Relaxed structures: Ta3Mo

Films of Ta3Mo with (010) faces were cut to different thicknesses. Each has the bulk's composition, and bare surfaces. Indices refer to the conventional cell of the ordered crystal (Immm). On the cubic axes of the simpler crystal in which Mo and Ta aren't told apart, (010) is of the type {110}. The in-plane lattice was held at the bulk's, and all atoms relaxed.

Ta3Mo (Immm), relaxed in r2SCAN:
{"group": "Immm", "cell": {"a": 3.241, "b": 4.635, "c": 9.246}, "sites": [["Mo", "2c", 0, 0, 0.5], ["Ta", "2a", 0, 0, 0], ["Ta", "4j", 0, 0.5, 0.2386]]}

The (010) surface of Ta3Mo (Immm), 4.6 Å film, relaxed in r2SCAN:
8
Lattice="9.2457 0 0 0 3.2414 0 0 0 15.2986" pbc="T T F"
Ta 2.206 0 6.547
Ta 7.039 0 6.547
Ta 4.623 1.621 6.533
Mo 0 1.621 6.752
Mo 4.623 0 8.547
Ta 0 0 8.766
Ta 2.417 1.621 8.752
Ta 6.829 1.621 8.752

The (010) surface of Ta3Mo (Immm), 4.6 Å film, relaxed in PBEsol:
8
Lattice="9.1874 0 0 0 3.2195 0 0 0 15.2986" pbc="T T F"
Ta 4.594 1.61 6.536
Ta 2.195 0 6.554
Ta 6.992 0 6.554
Mo 0 1.61 6.755
Mo 4.594 0 8.544
Ta 2.399 1.61 8.745
Ta 6.789 1.61 8.745
Ta 0 0 8.762

The (010) surface of Ta3Mo (Immm), 6.9 Å film, relaxed in r2SCAN:
12
Lattice="9.2457 0 0 0 3.2414 0 0 0 17.5972" pbc="T T F"
Ta 2.207 0 6.499
Ta 7.038 0 6.499
Mo 0 1.621 6.589
Ta 4.623 1.621 6.599
Ta 0 0 8.799
Mo 4.623 0 8.799
Ta 2.375 1.621 8.799
Ta 6.871 1.621 8.799
Mo 0 1.621 11.008
Ta 4.623 1.621 10.998
Ta 2.207 0 11.099
Ta 7.038 0 11.099

The (010) surface of Ta3Mo (Immm), 6.9 Å film, relaxed in PBEsol:
12
Lattice="9.1874 0 0 0 3.2195 0 0 0 17.5972" pbc="T T F"
Ta 2.207 0 6.516
Ta 6.98 0 6.516
Mo 0 1.61 6.614
Ta 4.594 1.61 6.601
Ta 0 0 8.799
Mo 4.594 0 8.799
Ta 2.358 1.61 8.799
Ta 6.83 1.61 8.799
Mo 0 1.61 10.983
Ta 4.594 1.61 10.997
Ta 2.207 0 11.081
Ta 6.98 0 11.081

The (010) surface of Ta3Mo (Immm), 9.2 Å film, relaxed in r2SCAN:
16
Lattice="9.2457 0 0 0 3.2414 0 0 0 19.8959" pbc="T T F"
Ta 2.199 0 6.514
Ta 7.046 0 6.514
Ta 4.623 1.621 6.615
Mo 0 1.621 6.655
Ta 0 0 8.824
Mo 4.623 0 8.784
Ta 2.391 1.621 8.769
Ta 6.854 1.621 8.769
Ta 2.231 0 11.127
Ta 7.014 0 11.127
Mo 0 1.621 11.112
Ta 4.623 1.621 11.072
Mo 4.623 0 13.241
Ta 0 0 13.281
Ta 2.423 1.621 13.382
Ta 6.822 1.621 13.382

The (010) surface of Ta3Mo (Immm), 9.2 Å film, relaxed in PBEsol:
16
Lattice="9.1874 0 0 0 3.2195 0 0 0 19.8959" pbc="T T F"
Ta 2.203 0 6.541
Ta 6.984 0 6.541
Ta 4.594 1.61 6.616
Mo 0 1.61 6.686
Ta 0 0 8.833
Mo 4.594 0 8.779
Ta 2.367 1.61 8.777
Ta 6.82 1.61 8.777
Ta 2.227 0 11.119
Ta 6.961 0 11.119
Mo 0 1.61 11.117
Ta 4.594 1.61 11.062
Mo 4.594 0 13.209
Ta 0 0 13.28
Ta 2.391 1.61 13.355
Ta 6.797 1.61 13.355
